Crystal record: Pb3MgNb2O9 (P-3m1)

Pb3MgNb2O9 was modelled from Ba3MgNb2O9 (P-3m1) by replacing Ba by Pb.

The geometry is from PBE (our DFT code, 420 eV cutoff) under symmetry constraints. Single-point runs followed with the hybrid HSE06@PBE (GPAW). Values from the machine-learned potential SevenNet-l3i5 follow a separate relaxation.

Computing times, on virtual CPUs of a shared Intel Xeon (Granite Rapids) server
Method | k-points | One run
PBE (our DFT code) | 5×5×3 | 11 s on 1 CPU
r2SCAN (our DFT code) | 5×5×3 | 28 s on 1 CPU
HSE06@PBE (GPAW) | 3×3×2 | not given
SevenNet-l3i5 | n/a | 1.4 s on 1 CPU
One run is the wall time to compute the 15-atom cell from scratch, at fixed geometry with those k-points, plus any analysis of its bands, orbitals and charges, which differs between methods.

A machine-learned potential finds that this structure, once disturbed, distorts and gains at least 22 meV per atom. The HSE06@PBE k-mesh misses a band edge, which was reached by a step of 0.65 eV along the PBE bands. Spin-orbit coupling is left out of the properties listed below, though the crystal holds Pb.

{"space_group": "P-3m1 (No. 164)", "abc_angstrom": [5.751, 5.751, 7.078], "angles": [90, 90, 120], "sites": [["O", "6i", 0.1682, 0.3365, 0.3245], ["O", "3e", 0, 0.5, 0], ["Mg", "1b", 0, 0, 0.5], ["Nb", "2d", 0.3333, 0.6667, 0.1894], ["Pb", "1a", 0, 0, 0], ["Pb", "2d", 0.6667, 0.3333, 0.3028]]}

Property | PBE | HSE06@PBE | SevenNet-l3i5
Band gap (eV) | 2.65 | 4.11 | n/a
Formation energy (eV/atom) | −2.074 | n/a | −2.025
Volume per atom (Å³) | 13.52 | n/a | 13.75
Harmonic-mean electron mass (m_e) | 0.315 | n/a | n/a

In PBE the gap is direct; the valence edge is mainly O p and Pb s; the conduction edge is mainly Pb p.

A sample of this composition has been made, with a cell that fits Pm-3m (Swainson et al., 2009).

At 0 K, PBE finds it unstable, with imaginary vibration at the zone centre (down to 101i cm⁻¹).